Crystal record: BaMn2Zn3 (Cmcm)

The starting structure is that of BaZn5 (Cmcm), with the Zn on one of its sites replaced by Mn.

VASP relaxed the atoms and the lattice in PBE, with PBE PAW potentials (Mn_pv, Zn, Ba_sv_GW), a 520 eV cutoff, Gaussian smearing of 0.1 eV and 4×4×5 k-points along the computed cell's own vectors. The spins are collinear and spin–orbit coupling is left out, so no moment has an orbital part. An atom's moment is the part within a sphere round it, so the atoms' moments needn't add up to the cell's. In a test, such moments on V to Ni lay typically 0.2 to 0.4 μB from measured ordered moments. In a test, a search of spin orders like the one below ended with antiparallel spins for three in four known antiferromagnets, and with parallel ones for seven in eight ferromagnets.

Computing times, on virtual CPUs of a shared Intel Xeon server
Method | k-points | Work | Runs | Total CPU time
PBE (VASP) | 4×4×5 | 1 cell of 12 atoms, relaxed | 7 | 3.6 h
A total includes any relaxation, mostly from another method's geometry, and further runs for band edges, spin states, other properties or references, whose cells and meshes can differ.

The PBE formation energy is against the pure elements, each relaxed by the same method, and has no fitted corrections. In a test on known compounds, such values lay typically 0.05 eV per atom from measured enthalpies, and over 0.18 in one case of ten.

Net spin moment of the 12-atom cell: PBE gives 13.36 μB
Formation energy: PBE gives 0.037 eV/atom
Volume: PBE gives 20.55 Å³ per atom

In PBE the state given has parallel spins, and no gap or one of under 0.1 eV. Its spins started with sizes of 4 μB on Mn. The crystal was first relaxed from a start with parallel spins, and two other patterns of signs were then tried at that geometry. The first state is the one given. The nearest other had antiparallel spins that cancel, and lay 44 meV per atom of Mn above it. An order that wasn't tried may lie lower. The relaxation kept the symmetry of the atoms and their starting spins. Any distortions of under 0.02 Å were then averaged out.

As the formation energy is positive, the crystal is unstable against its elements in this method.

The crystal is orthorhombic (Cmcm). Its 12-atom cell in JSON:
{"lattice_angstrom": [[5.4605, -4.2534, 0.0], [5.4605, 4.2534, 0.0], [0.0, 0.0, 5.3089]], "species": ["Mn", "Mn", "Mn", "Mn", "Zn", "Zn", "Zn", "Zn", "Zn", "Zn", "Ba", "Ba"], "fractional": [[0.2021, 0.2021, 0.5], [0.7979, 0.7979, 0.0], [0.2021, 0.2021, 0.0], [0.7979, 0.7979, 0.5], [0.07, 0.93, 0.75], [0.93, 0.07, 0.25], [0.4666, 0.9253, 0.75], [0.5334, 0.0747, 0.25], [0.0747, 0.5334, 0.75], [0.9253, 0.4666, 0.25], [0.3336, 0.6664, 0.25], [0.6664, 0.3336, 0.75]]}

Spin moments in μB, in the same order of atoms:
PBE: 3.37 3.37 3.37 3.37 −0.05 −0.05 −0.05 −0.05 −0.05 −0.05 −0.02 −0.02